Relaxed structures: In2HgTe2

In In2HgTe2, one In atom in 12 (next to 2 Hg and 4 Te) was replaced by Cd or Pb. All runs used one cell of 30 atoms, in which the atoms and the lattice relaxed.

In2HgTe2 (P-1), relaxed in r2SCAN:
{"group": "P-1", "cell": {"a": 4.303, "b": 6.177, "c": 11.711, "alpha": 85.97, "beta": 89.78, "gamma": 89.79}, "sites": [["Hg", "2i", 0.2475, 0.1951, 0.9562], ["In", "2i", 0.249, 0.7368, 0.6108], ["In", "2i", 0.2512, 0.787, 0.2199], ["Te", "2i", 0.2499, 0.2377, 0.5935], ["Te", "2i", 0.2528, 0.2893, 0.2102]]}

In2HgTe2 (P-1), relaxed in HSE06:
{"group": "P-1", "cell": {"a": 4.298, "b": 6.181, "c": 11.709, "alpha": 86.54, "beta": 89.75, "gamma": 89.56}, "sites": [["Hg", "2i", 0.247, 0.2013, 0.9598], ["In", "2i", 0.2502, 0.7391, 0.6093], ["In", "2i", 0.2518, 0.7826, 0.2195], ["Te", "2i", 0.2495, 0.2393, 0.594], ["Te", "2i", 0.2513, 0.2839, 0.2139]]}

Cd substituting for In (next to 2 Hg and 4 Te) in In2HgTe2 (P-1), 1 in 12, relaxed in r2SCAN:
30
Lattice="-6.1412 4.3154 0.018 6.1356 8.6221 -0.0113 0.8943 -4.3188 -11.7058" pbc="T T T"
Hg 1.995 -1.053 -11.151
Hg 2.026 7.519 -11.172
Hg 2.024 3.217 -11.148
Te -1.099 1.097 -9.251
Te -1.106 5.395 -9.25
Te 5.027 5.386 -9.28
In -4.167 1.07 -9.102
In 1.966 1.073 -9.073
In 1.966 5.387 -9.075
In -1.092 -1.081 -7.184
In -1.09 7.567 -7.163
In -1.095 3.231 -7.147
Te -4.171 3.223 -6.907
Te 1.968 3.233 -6.913
Te 1.98 7.546 -6.931
Te -1.069 1.035 -4.788
Te -1.104 5.431 -4.79
Te 5.055 5.386 -4.77
In 1.98 1.059 -4.522
In 1.976 5.395 -4.512
In 1.982 9.689 -4.49
Cd -1.075 3.236 -2.781
In 5.076 7.537 -2.571
In -1.118 7.552 -2.564
Te -4.017 3.241 -2.402
Te 1.877 3.217 -2.445
Te 1.985 7.529 -2.42
Hg -1.076 1.185 -0.589
Hg -1.148 5.287 -0.585
Hg -1.126 9.693 -0.511

Cd substituting for In (next to 2 Hg and 4 Te) in In2HgTe2 (P-1), 1 in 12, relaxed in PBEsol:
30
Lattice="-6.0703 4.2569 0.1186 6.0797 8.5266 -0.1117 1.0722 -4.2667 -11.42" pbc="T T T"
Hg 2.107 -1.043 -10.909
Hg 2.089 3.154 -10.918
Hg 2.115 7.455 -10.94
Te 5.035 5.317 -9.223
Te -1.038 1.073 -9.088
Te -1.047 5.318 -9.079
In 1.994 1.057 -8.874
In 2.004 5.322 -8.9
In -4.071 1.053 -8.797
In -1 -1.083 -7.017
In -0.994 3.183 -6.975
In -0.986 7.467 -6.994
Te 2.053 7.456 -6.757
Te 2.038 3.197 -6.74
Te -4.036 3.179 -6.625
Te 5.12 5.328 -4.756
Te -0.95 1.04 -4.664
Te -0.968 5.345 -4.662
In 2.074 1.059 -4.407
In 2.078 5.343 -4.396
In 2.085 9.587 -4.377
Cd -0.909 3.194 -2.657
In 5.187 7.463 -2.591
In -0.948 7.456 -2.481
Te 2.034 3.194 -2.322
Te 2.127 7.454 -2.302
Te -3.842 3.206 -2.181
Hg -1.015 1.166 -0.546
Hg -1.078 5.229 -0.549
Hg -1.036 9.583 -0.469

Cd substituting for In (next to 2 Hg and 4 Te) in In2HgTe2 (P-1), 1 in 12, relaxed in HSE06:
30
Lattice="-6.1328 4.3137 -0.0069 6.1233 8.6131 0.0192 0.8431 -4.3206 -11.7618" pbc="T T T"
Hg 1.987 -1.034 -11.219
Hg 2.028 3.217 -11.206
Hg 2.009 7.49 -11.234
Te -1.104 1.102 -9.275
Te -1.109 5.396 -9.278
Te 5 5.387 -9.277
In -4.176 1.07 -9.156
In 1.95 1.069 -9.082
In 1.945 5.38 -9.077
In -1.11 -1.075 -7.231
In -1.114 3.23 -7.18
In -1.109 7.571 -7.204
Te -4.191 3.221 -6.959
Te 1.957 7.54 -6.957
Te 1.947 3.227 -6.933
Te -1.093 1.011 -4.819
Te -1.14 5.441 -4.822
Te 5.014 5.378 -4.777
In 1.943 1.046 -4.534
In 1.94 5.383 -4.52
In 1.945 9.668 -4.497
Cd -1.11 3.231 -2.857
In 5.031 7.512 -2.562
In -1.156 7.552 -2.597
Te -4.028 3.231 -2.453
Te 1.808 3.202 -2.468
Te 1.93 7.511 -2.439
Hg -1.099 1.184 -0.57
Hg -1.209 5.284 -0.571
Hg -1.183 9.665 -0.488

Pb substituting for In (next to 2 Hg and 4 Te) in In2HgTe2 (P-1), 1 in 12, relaxed in r2SCAN:
30
Lattice="-6.2493 4.3172 -0.0349 6.2291 8.6061 0.0853 0.7879 -4.3546 -11.6675" pbc="T T T"
Hg 1.939 -1.106 -11.183
Hg 2.077 3.251 -11.164
Hg 2.026 7.483 -11.135
In -4.257 1.064 -9.184
Te -1.144 5.356 -9.178
Te -1.164 1.037 -9.119
In 1.989 1.057 -9.146
In 1.98 5.355 -9.096
Te 5.074 5.38 -9.04
In -1.149 3.211 -7.085
In -1.151 7.494 -7.081
In -1.138 -1.097 -7.042
Te -4.286 3.225 -6.978
Te 1.961 3.196 -6.926
Te 1.948 7.507 -6.912
Te -1.188 1.035 -4.728
Te 5.049 5.35 -4.702
Te -1.186 5.386 -4.722
In 1.927 1.066 -4.565
In 1.916 5.359 -4.561
In 1.909 9.685 -4.542
Te -4.376 3.221 -2.538
Te 1.979 3.212 -2.487
In -1.167 7.547 -2.539
Te 1.914 7.515 -2.478
In 4.99 7.466 -2.492
Pb -1.212 3.211 -2.407
Hg -1.297 9.662 -0.471
Hg -1.239 0.819 -0.386
Hg -1.209 5.584 -0.37

Pb substituting for In (next to 2 Hg and 4 Te) in In2HgTe2 (P-1), 1 in 12, relaxed in PBEsol:
30
Lattice="-6.1745 4.2663 0.045 6.1527 8.5027 -0.0393 0.9543 -4.2628 -11.4543" pbc="T T T"
Hg 1.899 -1.085 -11.012
Hg 2.136 3.267 -11.002
Hg 2.082 7.376 -10.985
Te -1.088 5.3 -9.083
Te 5.039 5.317 -9.064
Te -1.118 1.032 -9.038
In 2.014 1.069 -9.006
In -4.166 1.069 -8.935
In 1.984 5.308 -8.932
In -1.072 3.177 -6.987
In -1.071 7.427 -6.992
In -1.049 -1.07 -6.942
Te -4.161 3.213 -6.773
Te 2.004 3.172 -6.807
Te 1.995 7.446 -6.81
Te -1.069 1.036 -4.671
Te -1.073 5.34 -4.682
Te 5.089 5.305 -4.736
In 2.005 1.088 -4.467
In 1.991 5.31 -4.482
In 1.985 9.597 -4.494
In 5.056 7.409 -2.552
In -1.029 7.461 -2.519
Te -4.198 3.213 -2.366
Pb -1.075 3.193 -2.383
Te 2.097 3.207 -2.383
Te 2.024 7.462 -2.415
Hg -1.141 9.565 -0.477
Hg -1.064 0.87 -0.37
Hg -1.037 5.516 -0.365

Pb substituting for In (next to 2 Hg and 4 Te) in In2HgTe2 (P-1), 1 in 12, relaxed in HSE06:
30
Lattice="-6.2522 4.3155 -0.0513 6.2323 8.603 0.1025 0.757 -4.3537 -11.6676" pbc="T T T"
Hg 1.895 -1.108 -11.212
Hg 2.075 3.262 -11.186
Hg 2.029 7.469 -11.16
In -4.267 1.062 -9.196
Te -1.153 5.35 -9.158
Te -1.177 1.031 -9.095
In 1.978 1.054 -9.136
In 1.97 5.353 -9.082
Te 5.065 5.369 -8.995
In -1.159 3.206 -7.08
In -1.161 7.487 -7.08
In -1.145 -1.102 -7.039
Te -4.304 3.222 -6.994
Te 1.954 3.194 -6.923
Te 1.934 7.503 -6.912
Te -1.208 1.026 -4.734
Te 5.03 5.347 -4.688
Te -1.205 5.391 -4.727
In 1.905 1.072 -4.571
In 1.896 5.363 -4.561
In 1.886 9.685 -4.54
Te -4.395 3.229 -2.578
Te 1.948 3.215 -2.51
In -1.188 7.539 -2.537
Te 1.891 7.517 -2.493
In 4.972 7.464 -2.479
Pb -1.231 3.212 -2.438
Hg -1.234 0.84 -0.359
Hg -1.333 9.657 -0.447
Hg -1.213 5.559 -0.336
